Relaxed structures: GaAl6As7

In GaAl6As7, one Al atom in 18 (site 5 of 6) was replaced by Zn or Pb. All runs used one cell of 42 atoms, in which the atoms and the lattice relaxed.

GaAl6As7 (Cm), relaxed in PBE (VASP):
{"group": "Cm", "cell": {"a": 7.024, "b": 4.055, "c": 23.289, "beta": 95.77}, "sites": [["Al", "2a", 0.0001, 0, 0.0001], ["Al", "2a", 0.1429, 0, 0.4284], ["Al", "2a", 0.2144, 0.5, 0.1429], ["Al", "2a", 0.2857, 0, 0.8572], ["Al", "2a", 0.357, 0.5, 0.5711], ["Al", "2a", 0.4286, 0, 0.2857], ["As", "2a", 0.0359, 0, 0.1072], ["As", "2a", 0.1073, 0.5, 0.8219], ["As", "2a", 0.1785, 0, 0.5356], ["As", "2a", 0.2501, 0.5, 0.25], ["As", "2a", 0.3215, 0, 0.9644], ["As", "2a", 0.3925, 0.5, 0.6782], ["As", "2a", 0.4644, 0, 0.3928], ["Ga", "2a", 0.0712, 0.5, 0.7144]]}

Zn substituting for Al (site 5 of 6) in GaAl6As7 (Cm), 1 in 18, relaxed in PBE (VASP):
42
Lattice="0.0003 7.0258 -0.0015 6.085 3.5132 -0.0031 -2.0195 -1.166 -23.1437" pbc="T T T"
Al 0.011 2.347 -23.137
Al 4.065 2.347 -23.138
Al 2.038 5.862 -23.138
As 0.014 2.343 -20.662
As 4.058 2.343 -20.663
As 2.036 5.867 -20.663
Al 0 0 -19.819
Al 2.037 3.528 -19.82
Al 4.074 7.026 -19.822
As 0.006 0.004 -17.354
As 2.033 3.513 -17.357
As 4.059 7.03 -17.358
Al 0.006 4.686 -16.558
Al 4.062 4.688 -16.559
Zn 2.033 1.174 -16.534
As 2.031 1.172 -14.052
As 0.003 4.685 -14.058
As 4.06 4.686 -14.06
Al 0.016 2.336 -13.244
Al 4.047 2.336 -13.247
Al 2.032 5.872 -13.246
As 0 2.346 -10.744
As 4.064 2.346 -10.747
As 2.032 5.853 -10.746
Al 0.007 0.004 -9.935
Al 2.032 3.512 -9.936
Al 4.058 7.03 -9.938
As 0.005 0.003 -7.446
As 2.033 3.514 -7.447
As 4.06 7.029 -7.449
Ga 2.033 1.174 -6.612
Ga 0.005 4.686 -6.614
Ga 4.061 4.687 -6.616
As 2.03 1.172 -4.12
As 0.003 4.685 -4.122
As 4.059 4.686 -4.123
Al 0.002 2.344 -3.302
Al 4.06 2.344 -3.308
Al 2.031 5.856 -3.304
As 0.001 2.342 -0.82
As 4.058 2.343 -0.826
As 2.029 5.855 -0.821

Pb substituting for Al (site 5 of 6) in GaAl6As7 (Cm), 1 in 18, spin-polarized, relaxed in PBE (VASP):
42
Lattice="0.0004 7.0712 0.0002 6.1245 3.536 0.0005 -2.0428 -1.1794 -23.3348" pbc="T T T"
As 0.024 2.341 -20.894
As 4.056 2.342 -20.894
As 2.04 5.922 -20.893
Al -0.037 -0.022 -20.079
Al 2.04 3.576 -20.081
Al 4.118 7.05 -20.081
As -0.242 -0.14 -17.612
As 2.041 3.816 -17.614
As 4.325 6.931 -17.613
Pb 2.042 1.179 -16.707
Al -0.001 4.713 -16.641
Al 4.082 4.714 -16.641
As 0 4.713 -14.139
As 4.082 4.714 -14.138
As 2.041 1.178 -13.907
Al -0.026 2.371 -13.256
Al 4.107 2.371 -13.256
Al 2.041 5.863 -13.256
As -0.016 2.365 -10.771
As 4.096 2.365 -10.772
As 2.041 5.875 -10.771
Al 0.007 0.004 -9.958
Al 2.041 3.525 -9.958
Al 4.074 7.076 -9.958
As 0.004 0.002 -7.478
As 2.043 3.529 -7.478
As 4.079 7.076 -7.478
Ga 0.002 4.713 -6.654
Ga 4.083 4.717 -6.654
Ga 2.039 1.177 -6.638
As 0.003 4.712 -4.16
As 4.082 4.717 -4.159
As 2.037 1.176 -4.148
Al 4.084 2.358 -3.364
Al -0.002 2.357 -3.342
Al 2.041 5.89 -3.342
As 0 2.358 -0.851
As 4.084 2.358 -0.884
As 2.042 5.892 -0.851
Al 2.053 3.529 -0.048
Al 6.114 3.53 -0.048
Al 4.083 7.085 -0.048
